Relaxed structures: Ti2PdZn

In Ti2PdZn, one Zn atom in 8 was replaced by Cu or In. All runs used one cell of 32 atoms, in which the atoms and the lattice relaxed.

Cu substituting for Zn in Ti2PdZn (P4mm), 1 in 8, relaxed in PBE (VASP):
{"group": "I4mm", "cell": {"a": 9.023, "c": 12.295}, "sites": [["Cu", "2a", 0, 0, 0.4374], ["Pd", "8d", 0, 0.2519, 0.0599], ["Pd", "8d", 0, 0.2522, 0.5594], ["Ti", "2a", 0, 0, 0.1804], ["Ti", "2a", 0, 0, 0.6759], ["Ti", "4b", 0, 0.5, 0.184], ["Ti", "8c", 0.2498, 0.2498, 0.1822], ["Ti", "8d", 0, 0.2446, 0.3185], ["Ti", "8d", 0, 0.2466, 0.8168], ["Zn", "2a", 0, 0, 0.9448], ["Zn", "4b", 0, 0.5, 0.4386], ["Zn", "8c", 0.25, 0.25, 0.4424]]}

In substituting for Zn in Ti2PdZn (P4mm), 1 in 8, relaxed in PBE (VASP):
{"group": "I4mm", "cell": {"a": 9.054, "c": 12.459}, "sites": [["In", "2a", 0, 0, 0.4376], ["Pd", "8d", 0, 0.247, 0.0597], ["Pd", "8d", 0, 0.2538, 0.5623], ["Ti", "2a", 0, 0, 0.1842], ["Ti", "2a", 0, 0, 0.6861], ["Ti", "4b", 0, 0.5, 0.1781], ["Ti", "8c", 0.2497, 0.2497, 0.6814], ["Ti", "8d", 0, 0.2539, 0.817], ["Ti", "8d", 0, 0.2621, 0.3143], ["Zn", "2a", 0, 0, 0.9388], ["Zn", "4b", 0, 0.5, 0.4462], ["Zn", "8c", 0.2498, 0.2498, 0.4415]]}
